Relaxed structures: ZrSeTe

The amount of Sb in ZrSeTe was varied, by putting it in place of one Te atom in cells of 24 and 12 atoms. In each cell the atoms and the lattice relaxed.

Sb substituting for Te in ZrSeTe (P-6m2), 12.5% Sb, relaxed in rev-vdW-DF2 (VASP):
{"group": "P3m1", "cell": {"a": 7.484, "c": 13.471}, "sites": [["Sb", "1a", 0, 0, 0.8441], ["Se", "1b", "1/3", "2/3", 0.3783], ["Se", "1b", "1/3", "2/3", 0.6263], ["Se", "3d", 0.329, 0.1645, 0.6238], ["Se", "3d", 0.3372, 0.1686, 0.376], ["Te", "1a", 0, 0, 0.1443], ["Te", "3d", 0.0004, 0.5002, 0.8561], ["Te", "3d", 0.5, 0.0001, 0.1435], ["Zr", "1a", 0, 0, 0.4931], ["Zr", "1b", "1/3", "2/3", 0.9968], ["Zr", "3d", 0.333, 0.1665, 0.0033], ["Zr", "3d", 0.5, 0, 0.503]]}

Sb substituting for Te in ZrSeTe (P-6m2), 25% Sb, relaxed in rev-vdW-DF2 (VASP):
12
Lattice="1.8606 -3.2226 0 1.8606 3.2226 0 0 0 27.0778" pbc="T T T"
Zr 0 0 0.004
Te 1.861 1.074 1.933
Se 0 0 5.07
Zr 1.861 1.074 6.743
Se 0 0 8.418
Sb 1.861 1.074 11.43
Zr 0 0 13.631
Te 1.861 1.074 15.537
Se 0 0 18.659
Zr 1.861 1.074 20.337
Se 0 0 22.013
Te 1.861 1.074 25.154
